Fe3Co3IrIn (Pmmm)

Fe3Co3IrIn was built from Fe3Rh4In (Pmmm; itself made from FeRh by substitution) by replacing Rh by Ir, then replacing 75% of the Ir by Co in an ordered pattern.

Structure relaxed by PBEsol in a DFT program. Also run on that structure: r2SCAN. Relaxed separately: the machine-learned potential SevenNet-l3i5.

Computing times, on virtual CPUs of a shared Intel Xeon (Granite Rapids) server
Method | k-points | One run
PBEsol | 12×9×4 | 93 s on 6 CPUs
r2SCAN | 12×9×4 | 3.2 min on 2 CPUs
SevenNet-l3i5 | n/a | under 1 s on 1 CPU
One run is the wall time to compute the 8-atom cell from scratch, at fixed geometry with those k-points, plus any analysis of its bands, orbitals and charges, which differs between methods.

The density of states is a broadened average over interpolated bands, and can be 20% or more from the value at the Fermi level itself. Bulk Fe3Co3IrIn was computed with parallel spins. At its relaxed geometry under PBEsol, one antiparallel start ends about 35 meV per magnetic atom higher, and no other order was tried.

Property | PBEsol | SevenNet-l3i5 | r2SCAN
Formation energy (eV/atom) | 0.057 | 0.024 | n/a
Spin moment per atom (μB) | 1.72 | n/a | 1.86
Volume per atom (Å³) | 12.49 | 13.08 | n/a
Density of states within 0.4 eV of E_F (states/eV per atom) | 0.73 | n/a | 0.31

It has no band gap in PBEsol, and the states at the Fermi level are mainly Fe d and Co d.

At 0 K, SevenNet-l3i5 finds it unstable against strain. In PBEsol it is unstable against its elements.

The crystal is orthorhombic, Pmmm (No. 47), with a = 2.924 Å, b = 4.148 Å, c = 8.236 Å. Its sites are Fe 2q (0, 0, 0.244), 1g (0, 1/2, 1/2); Co 1b (1/2, 0, 0), 2t (1/2, 1/2, 0.269); Ir 1d (1/2, 0, 1/2); In 1e (0, 1/2, 0).